Y3IrAl3SnGe (P-6)

The starting structure is a calculated one from the Open Quantum Materials Database.

Method
Our DFT code relaxed the cell in r2SCAN, with our DFT code's soft PAW datasets, plane waves to 500 eV, Gaussian smearing of 0.1 eV. A copy was also relaxed with PBEsol (our DFT code), the machine-learned potential PET-MAD-S 1.6 and BEEF-vdW (VASP).

Computing times, on virtual CPUs of a shared AMD EPYC server
Method | k-points | One run
r2SCAN (our DFT code) | 6×6×8 | 79 s on 1 CPU
r2SCAN (GPAW) | 6×6×8 | not given
PBEsol (our DFT code) | 6×6×8 | 48 s on 1 CPU
BEEF-vdW (VASP) | 6×6×8 | not given
rSCAN (VASP) | 6×6×8 | not given
HSE06 (our DFT code) | 6×6×8 | 49 s on 8 CPUs
PET-MAD-S 1.6 | n/a | 2.6 s on 1 CPU
One run is the wall time to compute the 9-atom cell from scratch, at fixed geometry with those k-points, plus any analysis of its bands, orbitals and charges, which differs between methods.

BEEF-vdW is a GGA with nonlocal correlation for dispersion forces, fitted with surface chemistry in mind. The density of states is a broadened average over interpolated bands, and can be 20% or more from the value at the Fermi level itself.

Structure
The crystal is hexagonal (P-6). Its primitive cell in extended XYZ format, in Å:
9
Lattice="7.1123 0 0 -3.5562 6.1595 0 0 0 4.2624" pbc="T T T"
Al 2.79 4.778 2.131
Al 1.579 0.027 2.131
Al 6.299 1.354 2.131
Ge 3.556 2.053 2.131
Y 4.941 3.63 0
Y 1.498 2.464 0
Y 4.229 0.065 0
Sn 0 4.106 2.131
Ir 0 0 0

Properties
Property | r2SCAN | PBEsol | PET-MAD-S 1.6 | BEEF-vdW
Formation energy (eV/atom) | −0.928 | −0.875 | −0.932 | −0.810
Volume per atom (Å³) | 20.75 | 20.24 | 20.84 | 20.91
Bulk modulus (GPa) | 94 | 97 | 82 | n/a
Density of states at E_F (states/eV per atom) | 0.25 | 0.26 | n/a | 0.27
Shear modulus (GPa) | 66 | 68 | 58 | n/a
Debye temperature from elasticity (K) | 383 | 385 | 359 | n/a
Highest phonon at Γ (cm⁻¹) | n/a | 353 | 364 | n/a

It has no band gap in r2SCAN. It has none in HSE06 either.

Stability
At 0 K, PBEsol finds no imaginary vibration at the zone centre.